Relaxed structures: Na2BaSrSb2

In Na2BaSrSb2, every Na atom was replaced by Li, K, Rb or Ag. Each began in the structure of Na2BaSrSb2, and the atoms and the lattice relaxed within its symmetry.

Na2BaSrSb2 (P-4m2), relaxed in r2SCAN (our DFT code):
{"group": "P-4m2", "cell": {"a": 5.502, "c": 7.78}, "sites": [["Ba", "1d", 0, 0, 0.5], ["Na", "1a", 0, 0, 0], ["Na", "1c", 0.5, 0.5, 0.5], ["Sb", "2g", 0, 0.5, 0.7605], ["Sr", "1b", 0.5, 0.5, 0]]}

Na2BaSrSb2 (P-4m2), relaxed in LDA (VASP):
{"group": "P-4m2", "cell": {"a": 5.373, "c": 7.596}, "sites": [["Ba", "1d", 0, 0, 0.5], ["Na", "1a", 0, 0, 0], ["Na", "1c", 0.5, 0.5, 0.5], ["Sb", "2g", 0, 0.5, 0.7603], ["Sr", "1b", 0.5, 0.5, 0]]}

Na2BaSrSb2 (P-4m2), relaxed in SCAN (VASP):
{"group": "P-4m2", "cell": {"a": 5.488, "c": 7.747}, "sites": [["Ba", "1d", 0, 0, 0.5], ["Na", "1a", 0, 0, 0], ["Na", "1c", 0.5, 0.5, 0.5], ["Sb", "2g", 0, 0.5, 0.7602], ["Sr", "1b", 0.5, 0.5, 0]]}

Na2BaSrSb2 (P-4m2), relaxed in SCAN+rVV10 (VASP):
{"group": "P-4m2", "cell": {"a": 5.474, "c": 7.712}, "sites": [["Ba", "1d", 0, 0, 0.5], ["Na", "1a", 0, 0, 0], ["Na", "1c", 0.5, 0.5, 0.5], ["Sb", "2g", 0, 0.5, 0.7603], ["Sr", "1b", 0.5, 0.5, 0]]}

Li2BaSrSb2 (P-4m2), unstable to distortion according to a learned potential, relaxed in PBEsol (our DFT code):
{"group": "P-4m2", "cell": {"a": 5.284, "c": 7.472}, "sites": [["Ba", "1d", 0, 0, 0.5], ["Li", "1a", 0, 0, 0], ["Li", "1c", 0.5, 0.5, 0.5], ["Sb", "2g", 0, 0.5, 0.7618], ["Sr", "1b", 0.5, 0.5, 0]]}

Li2BaSrSb2 (P-4m2), unstable to distortion according to a learned potential, relaxed in LDA (VASP):
{"group": "P-4m2", "cell": {"a": 5.227, "c": 7.393}, "sites": [["Ba", "1d", 0, 0, 0.5], ["Li", "1a", 0, 0, 0], ["Li", "1c", 0.5, 0.5, 0.5], ["Sb", "2g", 0, 0.5, 0.7622], ["Sr", "1b", 0.5, 0.5, 0]]}

Li2BaSrSb2 (P-4m2), unstable to distortion according to a learned potential, relaxed in SCAN+rVV10 (VASP):
{"group": "P-4m2", "cell": {"a": 5.324, "c": 7.534}, "sites": [["Ba", "1d", 0, 0, 0.5], ["Li", "1a", 0, 0, 0], ["Li", "1c", 0.5, 0.5, 0.5], ["Sb", "2g", 0, 0.5, 0.7618], ["Sr", "1b", 0.5, 0.5, 0]]}

Li2BaSrSb2 (P-4m2), unstable to distortion according to a learned potential, relaxed in HSE06 (VASP):
{"group": "P-4m2", "cell": {"a": 5.343, "c": 7.556}, "sites": [["Ba", "1d", 0, 0, 0.5], ["Li", "1a", 0, 0, 0], ["Li", "1c", 0.5, 0.5, 0.5], ["Sb", "2g", 0, 0.5, 0.7615], ["Sr", "1b", 0.5, 0.5, 0]]}

K2BaSrSb2 (P-4m2), relaxed in PBEsol (our DFT code):
{"group": "P-4m2", "cell": {"a": 5.676, "c": 8.025}, "sites": [["Ba", "1d", 0, 0, 0.5], ["K", "1a", 0, 0, 0], ["K", "1c", 0.5, 0.5, 0.5], ["Sb", "2g", 0, 0.5, 0.7575], ["Sr", "1b", 0.5, 0.5, 0]]}

K2BaSrSb2 (P-4m2), relaxed in LDA (VASP):
{"group": "P-4m2", "cell": {"a": 5.603, "c": 7.919}, "sites": [["Ba", "1d", 0, 0, 0.5], ["K", "1a", 0, 0, 0], ["K", "1c", 0.5, 0.5, 0.5], ["Sb", "2g", 0, 0.5, 0.7578], ["Sr", "1b", 0.5, 0.5, 0]]}

K2BaSrSb2 (P-4m2), relaxed in SCAN+rVV10 (VASP):
{"group": "P-4m2", "cell": {"a": 5.719, "c": 8.083}, "sites": [["Ba", "1d", 0, 0, 0.5], ["K", "1a", 0, 0, 0], ["K", "1c", 0.5, 0.5, 0.5], ["Sb", "2g", 0, 0.5, 0.758], ["Sr", "1b", 0.5, 0.5, 0]]}

K2BaSrSb2 (P-4m2), relaxed in HSE06 (VASP):
{"group": "P-4m2", "cell": {"a": 5.748, "c": 8.123}, "sites": [["Ba", "1d", 0, 0, 0.5], ["K", "1a", 0, 0, 0], ["K", "1c", 0.5, 0.5, 0.5], ["Sb", "2g", 0, 0.5, 0.7574], ["Sr", "1b", 0.5, 0.5, 0]]}

Rb2BaSrSb2 (P-4m2), relaxed in PBEsol (our DFT code):
{"group": "P-4m2", "cell": {"a": 5.785, "c": 8.175}, "sites": [["Ba", "1d", 0, 0, 0.5], ["Rb", "1a", 0, 0, 0], ["Rb", "1c", 0.5, 0.5, 0.5], ["Sb", "2g", 0, 0.5, 0.7563], ["Sr", "1b", 0.5, 0.5, 0]]}

Rb2BaSrSb2 (P-4m2), relaxed in LDA (VASP):
{"group": "P-4m2", "cell": {"a": 5.712, "c": 8.071}, "sites": [["Ba", "1d", 0, 0, 0.5], ["Rb", "1a", 0, 0, 0], ["Rb", "1c", 0.5, 0.5, 0.5], ["Sb", "2g", 0, 0.5, 0.7566], ["Sr", "1b", 0.5, 0.5, 0]]}

Rb2BaSrSb2 (P-4m2), relaxed in SCAN+rVV10 (VASP):
{"group": "P-4m2", "cell": {"a": 5.833, "c": 8.244}, "sites": [["Ba", "1d", 0, 0, 0.5], ["Rb", "1a", 0, 0, 0], ["Rb", "1c", 0.5, 0.5, 0.5], ["Sb", "2g", 0, 0.5, 0.7568], ["Sr", "1b", 0.5, 0.5, 0]]}

Rb2BaSrSb2 (P-4m2), relaxed in HSE06 (VASP):
{"group": "P-4m2", "cell": {"a": 5.864, "c": 8.286}, "sites": [["Ba", "1d", 0, 0, 0.5], ["Rb", "1a", 0, 0, 0], ["Rb", "1c", 0.5, 0.5, 0.5], ["Sb", "2g", 0, 0.5, 0.7564], ["Sr", "1b", 0.5, 0.5, 0]]}

Ag2BaSrSb2 (P-4m2), unstable to distortion according to a learned potential, relaxed in PBEsol (our DFT code):
{"group": "P-4m2", "cell": {"a": 5.127, "c": 7.267}, "sites": [["Ag", "1a", 0, 0, 0], ["Ag", "1c", 0.5, 0.5, 0.5], ["Ba", "1d", 0, 0, 0.5], ["Sb", "2g", 0, 0.5, 0.7625], ["Sr", "1b", 0.5, 0.5, 0]]}

Ag2BaSrSb2 (P-4m2), unstable to distortion according to a learned potential, relaxed in LDA (VASP):
{"group": "P-4m2", "cell": {"a": 5.063, "c": 7.179}, "sites": [["Ag", "1a", 0, 0, 0], ["Ag", "1c", 0.5, 0.5, 0.5], ["Ba", "1d", 0, 0, 0.5], ["Sb", "2g", 0, 0.5, 0.763], ["Sr", "1b", 0.5, 0.5, 0]]}

Ag2BaSrSb2 (P-4m2), unstable to distortion according to a learned potential, relaxed in SCAN (VASP):
{"group": "P-4m2", "cell": {"a": 5.172, "c": 7.351}, "sites": [["Ag", "1a", 0, 0, 0], ["Ag", "1c", 0.5, 0.5, 0.5], ["Ba", "1d", 0, 0, 0.5], ["Sb", "2g", 0, 0.5, 0.7632], ["Sr", "1b", 0.5, 0.5, 0]]}

Ag2BaSrSb2 (P-4m2), unstable to distortion according to a learned potential, relaxed in SCAN+rVV10 (VASP):
{"group": "P-4m2", "cell": {"a": 5.151, "c": 7.316}, "sites": [["Ag", "1a", 0, 0, 0], ["Ag", "1c", 0.5, 0.5, 0.5], ["Ba", "1d", 0, 0, 0.5], ["Sb", "2g", 0, 0.5, 0.7632], ["Sr", "1b", 0.5, 0.5, 0]]}

Ag2BaSrSb2 (P-4m2), unstable to distortion according to a learned potential, relaxed in HSE06 (VASP):
{"group": "P-4m2", "cell": {"a": 5.233, "c": 7.409}, "sites": [["Ag", "1a", 0, 0, 0], ["Ag", "1c", 0.5, 0.5, 0.5], ["Ba", "1d", 0, 0, 0.5], ["Sb", "2g", 0, 0.5, 0.7619], ["Sr", "1b", 0.5, 0.5, 0]]}

Ag2BaSrSb2 (P-4m2), held on the lattice of Na2BaSrSb2, relaxed in r2SCAN (our DFT code):
{"group": "P-4m2", "cell": {"a": 5.502, "c": 7.781}, "sites": [["Ag", "1a", 0, 0, 0], ["Ag", "1c", 0.5, 0.5, 0.5], ["Ba", "1d", 0, 0, 0.5], ["Sb", "2g", 0, 0.5, 0.7631], ["Sr", "1b", 0.5, 0.5, 0]]}

Ag2BaSrSb2 (P-4m2), held on the lattice of Na2BaSrSb2, relaxed in PBEsol (our DFT code):
{"group": "P-4m2", "cell": {"a": 5.439, "c": 7.69}, "sites": [["Ag", "1a", 0, 0, 0], ["Ag", "1c", 0.5, 0.5, 0.5], ["Ba", "1d", 0, 0, 0.5], ["Sb", "2g", 0, 0.5, 0.7625], ["Sr", "1b", 0.5, 0.5, 0]]}

Ag2BaSrSb2 (P-4m2), held on the lattice of Na2BaSrSb2, relaxed in LDA (VASP):
{"group": "P-4m2", "cell": {"a": 5.373, "c": 7.596}, "sites": [["Ag", "1a", 0, 0, 0], ["Ag", "1c", 0.5, 0.5, 0.5], ["Ba", "1d", 0, 0, 0.5], ["Sb", "2g", 0, 0.5, 0.763], ["Sr", "1b", 0.5, 0.5, 0]]}

Ag2BaSrSb2 (P-4m2), held on the lattice of Na2BaSrSb2, relaxed in SCAN+rVV10 (VASP):
{"group": "P-4m2", "cell": {"a": 5.477, "c": 7.709}, "sites": [["Ag", "1a", 0, 0, 0], ["Ag", "1c", 0.5, 0.5, 0.5], ["Ba", "1d", 0, 0, 0.5], ["Sb", "2g", 0, 0.5, 0.7632], ["Sr", "1b", 0.5, 0.5, 0]]}

Ag2BaSrSb2 (P-4m2), held on the lattice of Na2BaSrSb2, relaxed in HSE06 (VASP):
{"group": "P-4m2", "cell": {"a": 5.499, "c": 7.776}, "sites": [["Ag", "1a", 0, 0, 0], ["Ag", "1c", 0.5, 0.5, 0.5], ["Ba", "1d", 0, 0, 0.5], ["Sb", "2g", 0, 0.5, 0.7617], ["Sr", "1b", 0.5, 0.5, 0]]}
